Relaxed structures: HfCr3N4

In HfCr3N4, one Cr atom in 12 was replaced by V, Zr or Nb. All runs used one cell of 32 atoms, in which the atoms and the lattice relaxed.

Zr substituting for Cr in HfCr3N4 (Pm-3m), 1 in 12, spin-polarized, not the ground state, relaxed in PBEsol (Quantum ESPRESSO):
{"group": "I4/mmm", "cell": {"a": 8.56, "c": 8.536}, "sites": [["Cr", "2b", 0, 0, 0.5], ["Cr", "4c", 0, 0.5, 0], ["Cr", "16n", 0, 0.2516, 0.2493], ["Hf", "8h", 0.2459, 0.2459, 0.5], ["N", "4d", 0, 0.5, 0.25], ["N", "4e", 0, 0, 0.2609], ["N", "8f", 0.25, 0.25, 0.25], ["N", "8i", 0, 0.2588, 0], ["N", "8j", 0, 0.25, 0.5], ["Zr", "2a", 0, 0, 0]]}

Nb substituting for Cr in HfCr3N4 (Pm-3m), 1 in 12, spin-polarized, not the ground state, relaxed in PBEsol (Quantum ESPRESSO):
{"group": "I4/mmm", "cell": {"a": 8.535, "c": 8.512}, "sites": [["Cr", "2b", 0, 0, 0.5], ["Cr", "4c", 0, 0.5, 0], ["Cr", "16n", 0, 0.2497, 0.2477], ["Hf", "8h", 0.2469, 0.2469, 0.5], ["N", "4d", 0, 0.5, 0.25], ["N", "4e", 0, 0, 0.2581], ["N", "8f", 0.25, 0.25, 0.25], ["N", "8i", 0, 0.2567, 0], ["N", "8j", 0, 0.2496, 0.5], ["Nb", "2a", 0, 0, 0]]}
